Relaxed structures: TiSiC2

Biaxial strain was applied to TiSiC2 in the (11-20) plane. Positive strain is tensile. Indices refer to the conventional cell of the ordered crystal (P3m1). The atoms and the rest of the lattice relaxed, so that the only stress is the imposed one.

TiSiC2 (P3m1), -0.5% biaxial strain in the (11-20) plane, relaxed in PBEsol (GPAW):
{"group": "Cm", "cell": {"a": 5.504, "b": 3.206, "c": 20.936, "beta": 90.0}, "sites": [["C", "2a", 0.0001, 0, 0.5968], ["C", "2a", 0.0002, 0, 0.0951], ["C", "2a", 0.1652, 0.5, 0.9772], ["C", "2a", 0.1653, 0.5, 0.7299], ["C", "2a", 0.1695, 0.5, 0.3311], ["C", "2a", 0.3305, 0, 0.8452], ["C", "2a", 0.3349, 0, 0.214], ["C", "2a", 0.335, 0, 0.4633], ["Si", "2a", 0.1688, 0.5, 0.2424], ["Si", "2a", 0.3313, 0, 0.7561], ["Si", "2a", 0.3342, 0, 0.1229], ["Si", "2a", 0.4992, 0.5, 0.0036], ["Ti", "2a", 0.0004, 0, 0.4992], ["Ti", "2a", 0.165, 0.5, 0.8784], ["Ti", "2a", 0.1655, 0.5, 0.6306], ["Ti", "2a", 0.335, 0, 0.3662]]}

TiSiC2 (P3m1), -1% biaxial strain in the (11-20) plane, relaxed in PBEsol (GPAW):
{"group": "Cm", "cell": {"a": 5.476, "b": 3.218, "c": 20.831, "beta": 90.0}, "sites": [["C", "2a", 0.0003, 0, 0.0951], ["C", "2a", 0.0003, 0, 0.5969], ["C", "2a", 0.1636, 0.5, 0.9771], ["C", "2a", 0.164, 0.5, 0.73], ["C", "2a", 0.1724, 0.5, 0.3314], ["C", "2a", 0.3275, 0, 0.8453], ["C", "2a", 0.3364, 0, 0.2141], ["C", "2a", 0.3368, 0, 0.4635], ["Si", "2a", 0.171, 0.5, 0.2424], ["Si", "2a", 0.3292, 0, 0.756], ["Si", "2a", 0.335, 0, 0.1228], ["Si", "2a", 0.4983, 0.5, 0.0034], ["Ti", "2a", 0.001, 0, 0.4991], ["Ti", "2a", 0.1632, 0.5, 0.8782], ["Ti", "2a", 0.1644, 0.5, 0.6305], ["Ti", "2a", 0.3366, 0, 0.3662]]}

TiSiC2 (P3m1), -1.5% biaxial strain in the (11-20) plane, relaxed in PBEsol (GPAW):
{"group": "Cm", "cell": {"a": 5.449, "b": 3.231, "c": 20.726, "beta": 90.0}, "sites": [["C", "2a", 0.0004, 0, 0.597], ["C", "2a", 0.0005, 0, 0.0951], ["C", "2a", 0.1618, 0.5, 0.977], ["C", "2a", 0.1624, 0.5, 0.73], ["C", "2a", 0.1757, 0.5, 0.3316], ["C", "2a", 0.324, 0, 0.8454], ["C", "2a", 0.3382, 0, 0.2143], ["C", "2a", 0.3389, 0, 0.4636], ["Si", "2a", 0.1735, 0.5, 0.2425], ["Si", "2a", 0.3267, 0, 0.7559], ["Si", "2a", 0.3359, 0, 0.1228], ["Si", "2a", 0.4974, 0.5, 0.0031], ["Ti", "2a", 0.0017, 0, 0.4991], ["Ti", "2a", 0.1611, 0.5, 0.878], ["Ti", "2a", 0.1631, 0.5, 0.6304], ["Ti", "2a", 0.3386, 0, 0.3661]]}

TiSiC2 (P3m1), -1.5% biaxial strain in the (11-20) plane, other dimensions held, relaxed in PBEsol (GPAW):
{"group": "Cm", "cell": {"a": 5.449, "b": 3.194, "c": 20.726, "beta": 90.0}, "sites": [["C", "2a", 0.0011, 0, 0.5969], ["C", "2a", 0.1635, 0.5, 0.9772], ["C", "2a", 0.1649, 0.5, 0.7301], ["C", "2a", 0.1712, 0.5, 0.3312], ["C", "2a", 0.3284, 0, 0.8453], ["C", "2a", 0.3355, 0, 0.214], ["C", "2a", 0.3368, 0, 0.4634], ["C", "2a", 0.4997, 0.5, 0.0951], ["Si", "2a", 0.17, 0.5, 0.2423], ["Si", "2a", 0.3302, 0, 0.756], ["Si", "2a", 0.3343, 0, 0.1227], ["Si", "2a", 0.4981, 0.5, 0.0033], ["Ti", "2a", 0.0013, 0, 0.4992], ["Ti", "2a", 0.1638, 0.5, 0.8783], ["Ti", "2a", 0.1655, 0.5, 0.6307], ["Ti", "2a", 0.3358, 0, 0.3662]]}
